B4P3N (Cm)

B4P3N was modelled from BN (P63mc) by replacing 75% of the N by P in an ordered pattern.

How was it computed?
LDA: plane-wave DFT, gave the structure
MACE-MPA-0: machine-learned potential, relaxed for itself

Computing times, on virtual CPUs of a shared Intel Xeon (Granite Rapids) server
Method | k-points | One run
LDA | 10×10×10 | 1.7 min on 1 CPU
MACE-MPA-0 | n/a | under 1 s on 1 CPU
One run is the wall time to compute the 8-atom cell from scratch, at fixed geometry with those k-points, plus any analysis of its bands, orbitals and charges, which differs between methods.

The formation energy's elemental references include orthorhombic P.

What does the calculation predict?
Property | LDA | MACE-MPA-0
Band gap (eV) | 0.38 | n/a
Formation energy (eV/atom) | −0.356 | −0.261
Volume per atom (Å³) | 9.90 | 10.59
Bulk modulus (GPa) | 199 | 168

In LDA the gap is direct in this ordered cell; the valence edge is mainly B p and P p. The tight-binding model GFN1-xTB disagrees on the band gap, giving 1.22 eV.

What is known of its stability?
At 0 K, LDA finds no imaginary vibration at the zone centre. Its LDA energy of mixing from BN and BP in the P63mc structure is +362 meV/atom.

Where are the atoms?
The crystal is monoclinic (Cm). Its primitive cell in extended XYZ format, in Å:
8
Lattice="-3.0196 0 0 0 5.2329 -0.0033 1.5098 -2.6134 -5.0088" pbc="T T T"
B -1.51 0.887 -4.992
B -1.51 0.856 -0.21
B -1.51 -0.693 -2.462
B 0 1.598 -2.384
P 0 3.517 -1.86
P -1.51 -0.879 -4.438
P 0 1.746 -4.339
N -1.51 0.832 -1.867